Relaxed structures: MgGeN2

Biaxial strain was applied to MgGeN2 in the (0001) plane. Positive strain is tensile. Indices refer to the conventional cell of the ordered crystal (P3m1). The atoms and the rest of the lattice relaxed, so that the only stress is the imposed one.

MgGeN2 (P3m1), -2% biaxial strain in the (0001) plane, relaxed in PBEsol (VASP):
{"group": "P3m1", "cell": {"a": 3.145, "c": 5.42}, "sites": [["Ge", "1a", 0, 0, 0.4713], ["Mg", "1b", "1/3", "2/3", 0.0081], ["N", "1a", 0, 0, 0.1481], ["N", "1b", "1/3", "2/3", 0.6126]]}

MgGeN2 (P3m1), -1% biaxial strain in the (0001) plane, relaxed in PBEsol (VASP):
{"group": "P3m1", "cell": {"a": 3.177, "c": 5.395}, "sites": [["Ge", "1a", 0, 0, 0.4719], ["Mg", "1b", "1/3", "2/3", 0.0097], ["N", "1a", 0, 0, 0.1466], ["N", "1b", "1/3", "2/3", 0.6119]]}

MgGeN2 (P3m1), +1% biaxial strain in the (0001) plane, relaxed in PBEsol (VASP):
{"group": "P3m1", "cell": {"a": 3.241, "c": 5.343}, "sites": [["Ge", "1a", 0, 0, 0.4732], ["Mg", "1b", "1/3", "2/3", 0.0127], ["N", "1a", 0, 0, 0.1435], ["N", "1b", "1/3", "2/3", 0.6106]]}

MgGeN2 (P3m1), +2% biaxial strain in the (0001) plane, relaxed in PBEsol (VASP):
{"group": "P3m1", "cell": {"a": 3.273, "c": 5.316}, "sites": [["Ge", "1a", 0, 0, 0.4739], ["Mg", "1b", "1/3", "2/3", 0.0142], ["N", "1a", 0, 0, 0.142], ["N", "1b", "1/3", "2/3", 0.6099]]}

MgGeN2 (P3m1), +2% biaxial strain in the (0001) plane, other dimensions held, relaxed in PBEsol (VASP):
{"group": "P3m1", "cell": {"a": 3.273, "c": 5.369}, "sites": [["Ge", "1a", 0, 0, 0.4728], ["Mg", "1b", "1/3", "2/3", 0.014], ["N", "1a", 0, 0, 0.1435], ["N", "1b", "1/3", "2/3", 0.6097]]}
